Relaxed structures: MoRu6Al5

In MoRu6Al5, one Ru atom in 12 (next to 7 Al and 1 Mo) was replaced by Fe, Ag or Ir. All runs used one cell of 24 atoms, in which the atoms and the lattice relaxed.

MoRu6Al5 (started in Immm), relaxed in HSE06:
{"group": "C2/m", "cell": {"a": 7.323, "b": 12.659, "c": 4.236, "beta": 125.32}, "sites": [["Al", "2d", 0, 0.5, 0.5], ["Al", "4g", 0, 0.3318, 0], ["Al", "4h", 0, 0.1654, 0.5], ["Mo", "2a", 0, 0, 0], ["Ru", "4i", 0.2476, 0.5, 0.2475], ["Ru", "8j", 0.2493, 0.3337, 0.7492]]}

Fe substituting for Ru (next to 7 Al and 1 Mo) in MoRu6Al5 (Immm), 1 in 12, relaxed in r2SCAN:
24
Lattice="-2.1215 -2.9836 -6.3276 2.121 2.9997 -6.335 4.2435 -5.984 0.0078" pbc="T T T"
Mo 4.242 -5.926 -12.597
Fe 4.24 -4.495 -10.587
Al 2.147 -2.996 -10.535
Ru 0.002 -1.481 -10.55
Al 4.246 -5.955 -8.473
Al 4.25 -3.009 -8.452
Ru 2.13 -4.487 -8.45
Al -0.008 -2.984 -8.419
Ru 2.12 -1.485 -8.439
Al 2.121 -5.981 -6.306
Ru 0.005 -4.496 -6.322
Ru 4.238 -4.499 -6.325
Mo 2.123 -2.982 -6.329
Ru -0.01 -1.464 -6.321
Ru 4.253 -1.471 -6.325
Al 2.122 0.015 -6.337
Al 4.218 -5.994 -4.193
Ru 2.12 -4.504 -4.21
Al -0.013 -2.968 -4.221
Al 4.256 -2.98 -4.227
Ru 2.124 -1.481 -4.223
Ru 4.244 -4.476 -2.108
Al 2.119 -2.987 -2.122
Ru -0.009 -1.496 -2.111

Fe substituting for Ru (next to 7 Al and 1 Mo) in MoRu6Al5 (Immm), 1 in 12, relaxed in PBEsol (doubtful: it relaxed to a cell whose proportions differ from the given one's by over 8%):
24
Lattice="-2.1151 -2.9736 -6.3082 2.1147 2.9939 -6.3176 4.2313 -5.9685 0.0097" pbc="T T T"
Mo 4.23 -5.895 -12.54
Fe 4.227 -4.483 -10.561
Al 2.14 -2.984 -10.504
Ru 0.002 -1.481 -10.516
Al 4.234 -5.938 -8.447
Ru 2.125 -4.474 -8.425
Al -0.01 -2.975 -8.389
Al 4.239 -2.997 -8.422
Ru 2.114 -1.48 -8.417
Al 2.115 -5.962 -6.289
Ru 0.004 -4.483 -6.303
Ru 4.227 -4.487 -6.306
Mo 2.117 -2.972 -6.311
Ru -0.004 -1.456 -6.303
Ru 4.235 -1.464 -6.308
Al 2.116 0.021 -6.321
Al 4.207 -5.977 -4.179
Ru 2.114 -4.491 -4.198
Al -0.012 -2.96 -4.209
Al 4.242 -2.975 -4.216
Ru 2.119 -1.476 -4.211
Ru 4.232 -4.465 -2.098
Al 2.112 -2.979 -2.116
Ru -0.009 -1.49 -2.103

Fe substituting for Ru (next to 7 Al and 1 Mo) in MoRu6Al5 (Immm), 1 in 12, relaxed in HSE06:
24
Lattice="-2.1147 -2.9734 -6.3065 2.1143 2.9816 -6.3103 4.2284 -5.9545 0.004" pbc="T T T"
Mo 4.227 -5.921 -12.581
Fe 4.228 -4.473 -10.538
Al 2.144 -2.989 -10.495
Ru 0.001 -1.466 -10.525
Al 4.228 -5.928 -8.447
Ru 2.118 -4.468 -8.417
Al -0.006 -2.969 -8.387
Al 4.233 -3.003 -8.422
Ru 2.113 -1.483 -8.404
Al 2.116 -5.959 -6.281
Ru 0.008 -4.478 -6.3
Ru 4.22 -4.479 -6.304
Mo 2.114 -2.975 -6.304
Ru -0.02 -1.467 -6.298
Ru 4.248 -1.473 -6.303
Al 2.112 0.004 -6.311
Al 4.199 -5.966 -4.18
Ru 2.112 -4.48 -4.196
Al -0.018 -2.954 -4.214
Al 4.246 -2.962 -4.219
Ru 2.116 -1.476 -4.209
Ru 4.229 -4.454 -2.106
Al 2.114 -2.975 -2.116
Ru -0.004 -1.488 -2.097

Ag substituting for Ru (next to 7 Al and 1 Mo) in MoRu6Al5 (Immm), 1 in 12, relaxed in r2SCAN:
24
Lattice="-2.1367 -3.0126 -6.3823 2.1351 3.0067 -6.379 4.2764 -6.0226 -0.0023" pbc="T T T"
Ag 4.28 -4.491 -10.591
Al 2.037 -2.95 -10.623
Ru 0.005 -1.438 -10.64
Ru 2.159 -4.509 -8.544
Al 0.015 -3.004 -8.516
Ru 2.135 -1.495 -8.482
Al 4.259 -2.95 -8.424
Al -0.009 -0.062 -8.432
Al 2.142 -5.995 -6.471
Ru 0.011 -4.541 -6.408
Ru 4.266 -4.539 -6.382
Mo 2.133 -3.02 -6.388
Al 2.134 -0.015 -6.358
Ru -0.034 -1.514 -6.339
Ru 4.309 -1.491 -6.335
Ru 2.131 -4.586 -4.264
Al 0.072 -3.081 -4.275
Al 4.201 -3.064 -4.272
Ru 2.129 -1.517 -4.256
Al 0.098 0.058 -4.248
Al 2.147 -3.026 -2.151
Ru 4.277 -4.514 -2.142
Ru -0.018 -1.505 -2.134
Mo 0.005 -0.059 -0.104

Ag substituting for Ru (next to 7 Al and 1 Mo) in MoRu6Al5 (Immm), 1 in 12, relaxed in PBEsol (doubtful: it relaxed to a cell whose proportions differ from the given one's by over 8%):
24
Lattice="-2.1297 -3.0054 -6.3636 2.1279 2.9966 -6.3589 4.2624 -6.0054 -0.0035" pbc="T T T"
Ag 4.265 -4.482 -10.561
Al 2.038 -2.948 -10.59
Ru 0.005 -1.437 -10.608
Ru 2.149 -4.5 -8.518
Al 0.015 -2.997 -8.485
Ru 2.128 -1.493 -8.458
Al 4.244 -2.949 -8.398
Al -0.009 -0.059 -8.411
Al 2.135 -5.981 -6.444
Ru 0.011 -4.531 -6.387
Ru 4.252 -4.529 -6.363
Mo 2.125 -3.013 -6.369
Ru -0.034 -1.508 -6.321
Ru 4.295 -1.485 -6.317
Al 2.127 -0.017 -6.339
Al 0.067 -3.068 -4.267
Al 4.192 -3.05 -4.265
Ru 2.125 -4.571 -4.249
Ru 2.122 -1.512 -4.243
Al 0.09 0.052 -4.234
Ru 4.263 -4.5 -2.138
Al 2.14 -3.017 -2.143
Ru -0.015 -1.504 -2.129
Mo 0.006 -0.06 -0.108

Ag substituting for Ru (next to 7 Al and 1 Mo) in MoRu6Al5 (Immm), 1 in 12, relaxed in HSE06:
24
Lattice="-2.1305 -2.9975 -6.3538 2.1283 2.9966 -6.3526 4.2637 -5.9975 0.0003" pbc="T T T"
Al 2.021 -2.929 -10.577
Ru 0.006 -1.426 -10.596
Ag 4.267 -4.472 -10.55
Ru 2.155 -4.481 -8.501
Al 0.019 -2.986 -8.479
Al 4.242 -2.926 -8.383
Ru 2.13 -1.485 -8.44
Al -0.011 -0.067 -8.389
Al 2.135 -5.963 -6.446
Ru 0.009 -4.514 -6.381
Ru 4.254 -4.511 -6.353
Mo 2.128 -3.002 -6.36
Ru -0.031 -1.512 -6.312
Ru 4.293 -1.489 -6.304
Al 2.128 -0.014 -6.326
Al 0.077 -3.073 -4.257
Ru 2.123 -4.563 -4.249
Al 4.181 -3.056 -4.248
Ru 2.121 -1.514 -4.237
Al 0.106 0.066 -4.233
Ru 4.262 -4.497 -2.123
Al 2.142 -3.013 -2.14
Ru -0.02 -1.492 -2.12
Mo 0.005 -0.067 -0.115

Ir substituting for Ru (next to 7 Al and 1 Mo) in MoRu6Al5 (Immm), 1 in 12, relaxed in r2SCAN:
24
Lattice="-2.1251 -3.0071 -6.3658 2.125 2.9965 -6.3607 4.251 -6.0043 -0.005" pbc="T T T"
Ir 4.254 -4.496 -10.592
Al 2.111 -2.998 -10.591
Ru 0.001 -1.496 -10.609
Ru 2.132 -4.512 -8.492
Al 0.008 -3.003 -8.481
Al 4.242 -2.997 -8.465
Ru 2.125 -1.5 -8.474
Al -0.003 -0.016 -8.484
Al 2.125 -6.007 -6.378
Ru 0.002 -4.526 -6.377
Ru 4.248 -4.525 -6.366
Mo 2.125 -3.009 -6.361
Ru -0.013 -1.494 -6.352
Ru 4.265 -1.491 -6.352
Al 2.126 -0.012 -6.355
Al 0.007 -3.02 -4.26
Al 4.244 -3.008 -4.257
Ru 2.125 -4.521 -4.247
Ru 2.122 -1.501 -4.243
Al 0.015 0.007 -4.229
Ru 4.251 -4.499 -2.127
Al 2.128 -3.007 -2.139
Ru -0.006 -1.506 -2.126
Mo 0 -0.032 -0.05

Ir substituting for Ru (next to 7 Al and 1 Mo) in MoRu6Al5 (Immm), 1 in 12, relaxed in PBEsol (doubtful: it relaxed to a cell whose proportions differ from the given one's by over 8%):
24
Lattice="-2.1189 -3.0002 -6.3472 2.1189 2.9884 -6.3416 4.2383 -5.9889 -0.0056" pbc="T T T"
Ir 4.241 -4.485 -10.561
Al 2.104 -2.991 -10.56
Ru 0.001 -1.492 -10.578
Ru 2.125 -4.503 -8.468
Al 0.008 -2.996 -8.453
Al -0.003 -0.017 -8.459
Al 4.229 -2.989 -8.435
Ru 2.119 -1.496 -8.449
Al 2.119 -5.993 -6.359
Ru 0.003 -4.517 -6.357
Ru 4.235 -4.515 -6.347
Mo 2.118 -3.003 -6.342
Ru -0.013 -1.489 -6.333
Ru 4.253 -1.486 -6.333
Al 2.119 -0.013 -6.336
Al 0.007 -3.012 -4.252
Ru 2.119 -4.51 -4.234
Al 4.232 -2.999 -4.248
Ru 2.116 -1.497 -4.23
Al 0.015 0.007 -4.217
Ru 4.238 -4.486 -2.122
Al 2.122 -2.999 -2.133
Ru -0.006 -1.504 -2.121
Mo 0.001 -0.035 -0.054

Ir substituting for Ru (next to 7 Al and 1 Mo) in MoRu6Al5 (Immm), 1 in 12, relaxed in HSE06:
24
Lattice="-2.1169 -2.9919 -6.3382 2.1171 2.9843 -6.3347 4.2352 -5.977 -0.0037" pbc="T T T"
Ir 4.238 -4.476 -10.551
Ru 0.001 -1.482 -10.566
Al 2.099 -2.979 -10.545
Ru 2.127 -4.485 -8.454
Al 0.01 -2.987 -8.444
Al 4.226 -2.978 -8.426
Ru 2.118 -1.493 -8.433
Al -0.003 -0.017 -8.448
Al 2.117 -5.976 -6.354
Ru 0.002 -4.499 -6.351
Ru 4.233 -4.499 -6.338
Mo 2.118 -2.993 -6.334
Ru -0.012 -1.49 -6.323
Ru 4.248 -1.486 -6.322
Al 2.119 -0.011 -6.327
Ru 2.117 -4.5 -4.233
Al 0.01 -3.009 -4.243
Al 4.225 -2.996 -4.238
Ru 2.114 -1.498 -4.228
Al 0.019 0.011 -4.21
Ru 4.235 -4.482 -2.112
Al 2.12 -2.993 -2.131
Ru -0.009 -1.494 -2.114
Mo 0 -0.033 -0.052
